Relaxed structures: WSiC2

One point defect at a time was put into WSiC2: C vacancy (next to 1 Si and 3 W); Si interstitial. The perfect cell has 32 atoms. Its lattice was held, and the atoms relaxed.

A neutral C vacancy (next to 1 Si and 3 W) in WSiC2 (P63mc), 32-atom cell, relaxed in PBE (VASP):
{"group": "P3m1", "cell": {"a": 6.212, "c": 11.287}, "sites": [["C", "1b", "1/3", "2/3", 0.2634], ["C", "1c", "2/3", "1/3", 0.4998], ["C", "1c", "2/3", "1/3", 0.981], ["C", "3d", 0.018, 0.509, 0.7582], ["C", "3d", 0.1685, 0.3369, 0.4933], ["C", "3d", 0.171, 0.342, 0.9836], ["C", "3d", 0.3431, 0.1716, 0.2714], ["Si", "1a", 0, 0, 0.9934], ["Si", "1b", "1/3", "2/3", 0.4329], ["Si", "3d", 0.3366, 0.1683, 0.4429], ["Si", "3d", 0.5001, 0.0003, 0.9328], ["W", "1c", "2/3", "1/3", 0.1783], ["W", "1c", "2/3", "1/3", 0.6896], ["W", "3d", 0.1503, 0.3005, 0.6749], ["W", "3d", 0.1592, 0.3184, 0.1774]]}

A neutral Si interstitial in WSiC2 (P63mc), 32-atom cell, relaxed in PBE (VASP):
33
Lattice="3.1059 0 5.3796 -6.2118 0 0 0 -11.2873 0" pbc="T T T"
W -6.161 -7.761 0.03
W -3.169 -7.727 0.023
C -4.757 -2.709 0.84
Si -4.665 -5.715 0.893
Si -1.509 -5.066 0.893
C -1.704 -3.158 0.903
Si -3.372 -3.586 1.64
Si -0.074 -10.664 1.761
Si -3.144 -10.599 1.771
C -3.066 -8.701 1.816
C -0.049 -8.73 1.811
W -4.67 -7.727 2.624
C -1.615 -11.155 2.654
C 1.502 -11.096 2.653
W -1.547 -7.738 2.693
C -1.553 -5.634 2.69
W -1.552 -1.958 2.69
C 1.536 -5.623 2.765
W 1.373 -1.881 2.792
C -3.176 -3.158 3.453
C -0.128 -3.12 3.513
Si -3.087 -5.066 3.626
Si -0.034 -4.967 3.567
Si -1.618 -10.664 4.435
C -1.562 -8.73 4.432
Si 1.505 -10.583 4.455
C 1.543 -8.646 4.477
W -0.002 -1.881 5.172
C 3.048 -11.155 5.346
C 0.057 -5.623 5.328
W 2.907 -1.968 5.265
C -0.057 -11.096 5.354
C 3.081 -5.631 5.365
